Relaxed structures: Ti3NbN4

One point defect at a time was put into Ti3NbN4: N vacancy (next to 1 Nb and 5 Ti); N vacancy (next to 4 Nb and 2 Ti); C interstitial. The perfect cell has 32 atoms. Its lattice was held, and the atoms relaxed.

A neutral N vacancy (next to 1 Nb and 5 Ti) in Ti3NbN4 (P4/mmm), 32-atom cell, relaxed in PBE (Quantum ESPRESSO):
{"group": "I4mm", "cell": {"a": 6.08, "c": 17.179}, "sites": [["N", "2a", 0, 0, 0.1232], ["N", "2a", 0, 0, 0.6227], ["N", "2a", 0, 0, 0.8771], ["N", "4b", 0, 0.5, 0.1225], ["N", "4b", 0, 0.5, 0.3776], ["N", "8c", 0.2492, 0.2492, 0.4996], ["N", "8c", 0.2497, 0.2497, 0.2502], ["Nb", "2a", 0, 0, 0.2512], ["Nb", "2a", 0, 0, 0.7499], ["Nb", "4b", 0, 0.5, 0.2506], ["Ti", "2a", 0, 0, 0.5041], ["Ti", "2a", 0, 0, 0.9994], ["Ti", "4b", 0, 0.5, 0.4992], ["Ti", "8c", 0.2437, 0.2437, 0.8766], ["Ti", "8c", 0.2492, 0.2492, 0.1224]]}

A neutral N vacancy (next to 4 Nb and 2 Ti) in Ti3NbN4 (P4/mmm), 32-atom cell, relaxed in PBE (Quantum ESPRESSO):
{"group": "I4/mmm", "cell": {"a": 6.08, "c": 17.179}, "sites": [["N", "2b", 0, 0, 0.5], ["N", "4c", 0, 0.5, 0], ["N", "4d", 0, 0.5, 0.25], ["N", "4e", 0, 0, 0.2503], ["N", "16m", 0.2499, 0.2499, 0.3724], ["Nb", "8h", 0.2448, 0.2448, 0], ["Ti", "4e", 0, 0, 0.1277], ["Ti", "4e", 0, 0, 0.3744], ["Ti", "8f", 0.25, 0.25, 0.25], ["Ti", "8g", 0, 0.5, 0.1265]]}

A neutral C interstitial in Ti3NbN4 (P4/mmm), 32-atom cell, relaxed in PBE (Quantum ESPRESSO):
33
Lattice="0 6.0801 0 -6.0801 0 0 3.0401 3.0401 8.5895" pbc="T T T"
N -5.952 6.08 0.049
N -3.648 3.04 0.78
N -1.515 1.526 2.154
Ti 0.051 3.04 2.187
N -1.515 4.554 2.154
Ti -3.107 6.08 2.186
Ti -0.1 6.08 2.203
N -4.603 1.437 2.253
N -4.603 4.643 2.253
Ti -2.828 3.04 2.457
N 0.004 6.08 4.248
N 0.02 3.04 4.277
Ti -1.49 4.582 4.303
Ti 1.509 4.58 4.29
N -3.027 6.08 4.275
Ti -1.49 7.578 4.303
Ti 1.509 7.58 4.29
N -3.035 3.04 4.381
N 1.534 4.564 6.348
Ti 0.019 6.08 6.292
N 1.534 7.596 6.348
Ti -3.099 3.04 6.41
Ti 0.014 3.04 6.374
N -1.517 4.547 6.355
Ti -3.021 6.08 6.372
N -1.517 7.613 6.355
C 0.163 6.08 8.27
Nb 1.62 4.485 8.466
Nb -1.52 4.553 8.488
Nb -1.52 7.608 8.488
Nb 1.62 7.676 8.466
N 0.014 3.04 8.575
N 3.019 6.08 8.552
